Computed properties of TaNb2Mo4W4 (C2/m)

This crystal was modelled from TaNb2W8 (C2/m) by replacing 50% of the W by Mo in an ordered pattern.

How was it computed?
The geometry is from r2SCAN (our DFT code, 500 eV cutoff) under symmetry constraints. Single-point runs followed with the hybrid HSE06 (our DFT code) and N12 (VASP). Values from the machine-learned potential MACE-MPA-0 follow a separate relaxation.

Computing times, on virtual CPUs of a shared AMD EPYC server
Method | k-points | One run
r2SCAN (our DFT code) | 10×5×10 | 96 s on 2 CPUs
r2SCAN (VASP) | 10×5×10 | not given
N12 (VASP) | 10×5×10 | not given
r2SCAN+rVV10 (our DFT code) | 10×5×10 | 54 s on 2 CPUs
HSE06 (our DFT code) | 10×5×10 | 1.7 min on 16 CPUs
MACE-MPA-0 | n/a | under 1 s on 1 CPU
One run is the wall time to compute the 11-atom cell from scratch, at fixed geometry with those k-points, plus any analysis of its bands, orbitals and charges, which differs between methods.

HSE06 tends to make a metal's bands too wide and its moments too large, so a GGA is often nearer to measurement. N12 is a nonseparable gradient functional of the Minnesota family, fitted to molecules and solids. The density of states is a broadened average over interpolated bands, and can be 20% or more from the value at the Fermi level itself.

Where are the atoms?
Monoclinic, C2/m (No. 12), with a = 16.302 Å, b = 3.186 Å, c = 7.144 Å, β = 105.2°
Nb 4i (0.2721, 0, 0.359)
Ta 2a (0, 0, 0)
W 4i (0.0890, 0, 0.452), 4i (0.8198, 0, 0.089)
Mo 4i (0.6362, 0, 0.181), 4i (0.4544, 0, 0.277)

What is known of its stability?
At 0 K, MACE-MPA-0 finds no imaginary vibration in a supercell of 44 atoms. Its r2SCAN energy of mixing from TaNb2W8 and TaNb2Mo8 in the C2/m structure is −10 meV/atom.

What does the calculation predict?
Method | Formation energy (eV/atom) | Volume per atom (Å³) | Density of states within 0.4 eV of E_F (states/eV per atom)
r2SCAN | −0.094 | 16.28 | 0.43
HSE06 | n/a | n/a | 0.36
MACE-MPA-0 | −0.086 | 16.45 | n/a
N12 | n/a | n/a | 0.48

It has no band gap in r2SCAN. It has none in HSE06 either.